Computed properties of Ag3PS2Te2 (C2)

This crystal was modelled from Ag3SbS2Se2 (C2) by replacing Se by Te, then replacing Sb by P.

How was it computed?
r2SCAN: meta-GGA DFT (our DFT code), gave the structure
HSE06: hybrid DFT (VASP), at the r2SCAN geometry
PBEsol: plane-wave DFT (our DFT code), relaxed for itself

Computing times, on virtual CPUs of a shared AMD EPYC server
Method | k-points | One run
r2SCAN (our DFT code) | 7×7×7 | 3.5 min on 1 CPU
PBEsol (our DFT code) | 7×7×7 | 2.1 min on 1 CPU
r2SCAN+SOC (our DFT code) | 7×7×7 | 3.8 min on 4 CPUs
HSE06 (VASP) | 4×4×4 | not given
HISS (our DFT code) | 7×7×7 | 83 s on 12 CPUs
One run is the wall time to compute the 8-atom cell from scratch, at fixed geometry with those k-points, plus any analysis of its bands, orbitals and charges, which differs between methods.

Spin-orbit coupling is left out of the properties listed below, though the crystal holds Te. The formation energy's elemental references include orthorhombic P and the S8 molecule.

Where are the atoms?
The crystal is monoclinic (C2). Its primitive cell in extended XYZ format, in Å:
8
Lattice="6.1881 -2.9586 -0.2397 6.1881 2.9586 -0.2397 -2.6754 0 5.5479" pbc="T T T"
S 6.399 1.466 1.717
S 3.302 1.466 3.352
Te 5.801 -1.217 4.246
Te 3.9 -1.217 0.823
Ag 6.188 -2.36 -0.24
Ag 8.152 -0.351 1.281
Ag 1.549 -0.351 3.788
P 4.85 0.377 2.534

What does the calculation predict?
Property | r2SCAN | HSE06 | PBEsol
Band gap (eV) | 1.02 | 1.52 | 0.71
Formation energy (eV/atom) | −0.126 | n/a | −0.056
Volume per atom (Å³) | 24.92 | n/a | 23.49
Harmonic-mean electron mass (m_e) | 0.238 | n/a | n/a
Harmonic-mean hole mass (m_e) | 0.54 | n/a | n/a

The hybrid HISS in our DFT code disagrees on the harmonic-mean hole mass, giving 0.75 m_e.

What is known of its stability?
At 0 K, r2SCAN finds no imaginary vibration at the zone centre.